Crystal record: In2Ga4N4SbAs (C2)

This crystal was derived from InGa2N2As (Imm2; itself made from GaN by substitution) by replacing 50% of the As by Sb in an ordered pattern.

The geometry is from r2SCAN (our DFT code, 500 eV cutoff) under symmetry constraints. Values from the hybrid HSE06 (our DFT code), PBEsol (our DFT code) and the machine-learned potential PET-OMat-S follow a separate relaxation.

Computing times, on virtual CPUs of a shared AMD EPYC server
Method | k-points | One run
r2SCAN (our DFT code) | 7×7×7 | 4.6 min on 1 CPU
PBEsol (our DFT code) | 7×7×7 | 3 min on 1 CPU
SCAN (VASP) | 7×7×7 | not given
HSE06 (our DFT code) | 7×7×7 | 81 s on 16 CPUs
PET-OMat-S | n/a | under 1 s on 1 CPU
One run is the wall time to compute the 12-atom cell from scratch, at fixed geometry with those k-points, plus any analysis of its bands, orbitals and charges, which differs between methods.

The cell's proportions changed by 58% as it relaxed. A machine-learned potential finds that this structure, once disturbed, distorts and gains at least 11 meV per atom. HSE06 tends to make a metal's bands too wide and its moments too large, so a GGA is often nearer to measurement. The density of states is a broadened average over interpolated bands, and can be 20% or more from the value at the Fermi level itself.

Property | r2SCAN | HSE06 | PBEsol | PET-OMat-S
Formation energy (eV/atom) | −0.146 | −0.051 | −0.088 | −0.077
Volume per atom (Å³) | 18.83 | 19.05 | 18.04 | 19.33
Density of states within 0.4 eV of E_F (states/eV per atom) | 0.19 | 0.14 | 0.24 | n/a

It has no band gap in r2SCAN. It has none in HSE06 either.

At 0 K, r2SCAN finds it unstable, with imaginary vibration at the zone centre (down to 173i cm⁻¹).

The crystal is monoclinic (C2). Its primitive cell in POSCAR format:
In2Ga4N4SbAs
1.0
-3.1032 -3.2645 0
-3.1031 3.2644 0
-1.5516 -1.6323 -11.1535
N Ga Sb As In
4 4 1 1 2
Direct
0.4798 0.25 0.5404
0.9798 0.75 0.5404
0.8791 0.25 0.7418
0.3792 0.75 0.7415
0.282 0.9973 0.4413
0.7767 0.5027 0.4413
0.1772 0.4997 0.6453
0.6776 0.0003 0.6453
0.1275 0.25 0.2449
0.6167 0.75 0.2666
0.0619 0.9993 0.8756
0.5625 0.5007 0.8756